Crystal record: SrYV2O6 (Pmn21)

The starting structure is that of CaYTi2O6 (Pmn21), with Ti replaced by V, and Ca replaced by Sr.

Method
VASP relaxed the atoms and the lattice in PBE+U, with PBE PAW potentials (O, V_pv, Sr_sv, Y_sv), a 520 eV cutoff, Gaussian smearing of 0.05 eV, U = 3.25 eV on V d and 3×4×4 k-points along the computed cell's own vectors. r2SCAN was run once at that geometry, with no U, from the same starting spins. The spins are collinear and spin–orbit coupling is left out, so no moment has an orbital part. An atom's moment is the part within a sphere round it, so the atoms' moments needn't add up to the cell's. In a test, such moments on V to Ni lay typically 0.2 to 0.4 μB from measured ordered moments. In a test, a search of spin orders like the one below ended with antiparallel spins for three in four known antiferromagnets, and with parallel ones for seven in eight ferromagnets.

Computing times, on virtual CPUs of a shared Intel Xeon server
Method | k-points | Work | Runs | Total CPU time
PBE+U (VASP) | 3×4×4 | 1 cell of 20 atoms, relaxed | 10 | 3.7 h
r2SCAN (VASP) | 3×4×4 | 1 cell of 20 atoms, fixed geometry | 1 | 40 min
A total includes any relaxation, mostly from another method's geometry, and further runs for band edges, spin states, other properties or references, whose cells and meshes can differ.

A machine-learned potential finds that the relaxed structure, once disturbed, distorts and gains about 9 meV per atom or more. In a metal, r2SCAN tends to overstate moments. The PBE+U formation energy is against the pure elements, each relaxed by the same method but with no U on V. It includes the fitted corrections of Wang et al. (2021) that the Materials Project uses: −0.687 eV for each O and −1.700 eV for each V. In a test on known compounds, such values lay typically 0.05 eV per atom from measured enthalpies, and over 0.18 in one case of ten. It doesn't show whether the crystal is stable against other compounds.

Structure
The crystal is orthorhombic (Pmn21). Its 20-atom cell in extended XYZ format, in Å:
20
Lattice="7.8092 0 0 0 5.5594 0 0 0 5.4573" pbc="T T T"
O 6.251 5.321 1.023
O 1.635 2.685 1.533
O 2.269 2.875 4.261
O 5.463 0.239 3.752
O 5.54 2.875 4.261
O 2.347 0.239 3.752
O 1.558 5.321 1.023
O 6.174 2.685 1.533
O 3.905 3.954 2.39
O 3.905 1.305 0.583
O 0 4.255 3.312
O 0 1.606 5.119
V 1.952 1.391 0.014
V 5.857 4.168 2.743
V 5.857 1.391 0.014
V 1.952 4.168 2.743
Sr 3.905 4.36 5.431
Sr 0 1.199 2.702
Y 3.905 1.681 2.827
Y 0 3.879 0.099

Spin moments in μB, in the same order of atoms:
PBE+U: 0.03 −0.05 −0.05 0.03 0.05 −0.03 −0.03 0.05 0.00 0.00 0.00 0.00 1.47 −1.47 −1.47 1.47 0.00 0.00 0.00 0.00
r2SCAN: 0.02 −0.04 −0.04 0.02 0.04 −0.02 −0.02 0.04 0.00 0.00 0.00 0.00 1.40 −1.40 −1.40 1.40 0.00 0.00 0.00 0.00

Results
Net spin moment of the 20-atom cell: PBE+U gives 0.00 μB, r2SCAN gives 0.00 μB
Formation energy: PBE+U gives −3.074 eV/atom
Volume: PBE+U gives 11.85 Å³ per atom

In PBE+U the state given has antiparallel spins that cancel, and no gap or one of under 0.1 eV. Its spins started with sizes of 3 μB on V. The crystal was first relaxed from a start with parallel spins, and two other patterns of signs were then tried at that geometry. The lower lay 10 meV per atom of V below the first state, so it was relaxed in its turn and is the one given. The first had parallel spins, with a net moment of 6.00 μB for this cell. An order that wasn't tried may lie lower. The relaxation kept the symmetry of the atoms and their starting spins. Any distortions of under 0.02 Å were then averaged out.